Relaxed structures: ZrWO5

Biaxial strain was applied to ZrWO5 in the (001) plane. Positive strain is tensile. Indices refer to the conventional cell of the ordered crystal (Pm). The atoms and the rest of the lattice relaxed, so that the only stress is the imposed one.

ZrWO5 (Pm), relaxed in rev-vdW-DF2 (CP2K):
{"group": "Pm", "cell": {"a": 3.879, "b": 3.784, "c": 6.506, "beta": 95.77}, "sites": [["O", "1a", 0.2591, 0, 0.9143], ["O", "1a", 0.3686, 0, 0.495], ["O", "1a", 0.79, 0, 0.1723], ["O", "1b", 0.2942, 0.5, 0.2081], ["O", "1b", 0.8034, 0.5, 0.7076], ["W", "1a", 0.2654, 0, 0.2216], ["Zr", "1a", 0.7194, 0, 0.7811]]}

ZrWO5 (Pm), -1% biaxial strain in the (001) plane, relaxed in r2SCAN (VASP):
{"group": "Pm", "cell": {"a": 3.845, "b": 3.756, "c": 6.575, "beta": 96.4}, "sites": [["O", "1a", 0.2525, 0, 0.9136], ["O", "1a", 0.3678, 0, 0.494], ["O", "1a", 0.7928, 0, 0.1696], ["O", "1b", 0.3098, 0.5, 0.2072], ["O", "1b", 0.7917, 0.5, 0.71], ["W", "1a", 0.2741, 0, 0.2222], ["Zr", "1a", 0.7112, 0, 0.7834]]}

ZrWO5 (Pm), -1% biaxial strain in the (001) plane, relaxed in PBEsol (VASP):
{"group": "Pm", "cell": {"a": 3.844, "b": 3.756, "c": 6.594, "beta": 97.32}, "sites": [["O", "1a", 0.2473, 0, 0.9126], ["O", "1a", 0.3802, 0, 0.4919], ["O", "1a", 0.7935, 0, 0.1679], ["O", "1b", 0.3107, 0.5, 0.2061], ["O", "1b", 0.7857, 0.5, 0.7159], ["W", "1a", 0.2782, 0, 0.2196], ["Zr", "1a", 0.7045, 0, 0.7861]]}

ZrWO5 (Pm), -1% biaxial strain in the (001) plane, relaxed in rev-vdW-DF2 (CP2K):
{"group": "Pm", "cell": {"a": 3.842, "b": 3.746, "c": 6.536, "beta": 95.37}, "sites": [["O", "1a", 0.2577, 0, 0.9156], ["O", "1a", 0.357, 0, 0.497], ["O", "1a", 0.7897, 0, 0.174], ["O", "1b", 0.3041, 0.5, 0.2086], ["O", "1b", 0.8037, 0.5, 0.6996], ["W", "1a", 0.2679, 0, 0.2248], ["Zr", "1a", 0.7198, 0, 0.7803]]}

ZrWO5 (Pm), +1% biaxial strain in the (001) plane, relaxed in r2SCAN (VASP):
{"group": "Pm", "cell": {"a": 3.922, "b": 3.832, "c": 6.535, "beta": 97.56}, "sites": [["O", "1a", 0.2527, 0, 0.9106], ["O", "1a", 0.3882, 0, 0.4898], ["O", "1a", 0.7971, 0, 0.1675], ["O", "1b", 0.3005, 0.5, 0.2049], ["O", "1b", 0.7838, 0.5, 0.7267], ["W", "1a", 0.2708, 0, 0.2156], ["Zr", "1a", 0.7069, 0, 0.7849]]}

ZrWO5 (Pm), +1% biaxial strain in the (001) plane, relaxed in PBEsol (VASP):
{"group": "Pm", "cell": {"a": 3.921, "b": 3.832, "c": 6.555, "beta": 98.46}, "sites": [["O", "1a", 0.2475, 0, 0.9091], ["O", "1a", 0.4002, 0, 0.488], ["O", "1a", 0.7979, 0, 0.1664], ["O", "1b", 0.3016, 0.5, 0.2036], ["O", "1b", 0.7761, 0.5, 0.7319], ["W", "1a", 0.2753, 0, 0.2134], ["Zr", "1a", 0.7014, 0, 0.7877]]}

ZrWO5 (Pm), +1% biaxial strain in the (001) plane, relaxed in rev-vdW-DF2 (CP2K):
{"group": "Pm", "cell": {"a": 3.918, "b": 3.822, "c": 6.481, "beta": 96.29}, "sites": [["O", "1a", 0.2594, 0, 0.913], ["O", "1a", 0.376, 0, 0.4933], ["O", "1a", 0.7921, 0, 0.1704], ["O", "1b", 0.2912, 0.5, 0.2075], ["O", "1b", 0.8006, 0.5, 0.7157], ["W", "1a", 0.2634, 0, 0.2185], ["Zr", "1a", 0.7173, 0, 0.7816]]}

ZrWO5 (Pm), +2% biaxial strain in the (001) plane, relaxed in r2SCAN (VASP):
{"group": "Pm", "cell": {"a": 3.96, "b": 3.87, "c": 6.524, "beta": 98.17}, "sites": [["O", "1a", 0.2524, 0, 0.9091], ["O", "1a", 0.397, 0, 0.4878], ["O", "1a", 0.8004, 0, 0.1665], ["O", "1b", 0.2983, 0.5, 0.2036], ["O", "1b", 0.7779, 0.5, 0.7349], ["W", "1a", 0.2696, 0, 0.2127], ["Zr", "1a", 0.7045, 0, 0.7855]]}

ZrWO5 (Pm), +2% biaxial strain in the (001) plane, relaxed in PBEsol (VASP):
{"group": "Pm", "cell": {"a": 3.959, "b": 3.87, "c": 6.542, "beta": 99.05}, "sites": [["O", "1a", 0.2473, 0, 0.9074], ["O", "1a", 0.4087, 0, 0.4862], ["O", "1a", 0.8011, 0, 0.1655], ["O", "1b", 0.2994, 0.5, 0.2023], ["O", "1b", 0.77, 0.5, 0.7397], ["W", "1a", 0.2739, 0, 0.2107], ["Zr", "1a", 0.6996, 0, 0.7883]]}

ZrWO5 (Pm), +2% biaxial strain in the (001) plane, relaxed in rev-vdW-DF2 (CP2K):
{"group": "Pm", "cell": {"a": 3.956, "b": 3.86, "c": 6.473, "beta": 96.95}, "sites": [["O", "1a", 0.2586, 0, 0.9115], ["O", "1a", 0.3851, 0, 0.4911], ["O", "1a", 0.7957, 0, 0.1687], ["O", "1b", 0.2903, 0.5, 0.2061], ["O", "1b", 0.7934, 0.5, 0.7243], ["W", "1a", 0.263, 0, 0.2156], ["Zr", "1a", 0.714, 0, 0.7827]]}

ZrWO5 (Pm), +2% biaxial strain in the (001) plane, other dimensions held, relaxed in r2SCAN (VASP):
{"group": "Pm", "cell": {"a": 3.961, "b": 3.87, "c": 6.555, "beta": 97.14}, "sites": [["O", "1a", 0.2554, 0, 0.9106], ["O", "1a", 0.3947, 0, 0.4871], ["O", "1a", 0.7993, 0, 0.1672], ["O", "1b", 0.2952, 0.5, 0.2042], ["O", "1b", 0.7811, 0.5, 0.7327], ["W", "1a", 0.2676, 0, 0.214], ["Zr", "1a", 0.7068, 0, 0.7842]]}

ZrWO5 (Pm), +2% biaxial strain in the (001) plane, other dimensions held, relaxed in PBEsol (VASP):
{"group": "Pm", "cell": {"a": 3.96, "b": 3.87, "c": 6.574, "beta": 98.03}, "sites": [["O", "1a", 0.2504, 0, 0.9091], ["O", "1a", 0.406, 0, 0.4854], ["O", "1a", 0.7998, 0, 0.1659], ["O", "1b", 0.2962, 0.5, 0.2031], ["O", "1b", 0.7735, 0.5, 0.7374], ["W", "1a", 0.2721, 0, 0.212], ["Zr", "1a", 0.7019, 0, 0.787]]}

ZrWO5 (Pm), +2% biaxial strain in the (001) plane, other dimensions held, relaxed in rev-vdW-DF2 (CP2K):
{"group": "Pm", "cell": {"a": 3.958, "b": 3.86, "c": 6.506, "beta": 95.94}, "sites": [["O", "1a", 0.2613, 0, 0.9129], ["O", "1a", 0.3822, 0, 0.4906], ["O", "1a", 0.7951, 0, 0.17], ["O", "1b", 0.2886, 0.5, 0.2069], ["O", "1b", 0.7947, 0.5, 0.7209], ["W", "1a", 0.2617, 0, 0.2171], ["Zr", "1a", 0.7165, 0, 0.7816]]}
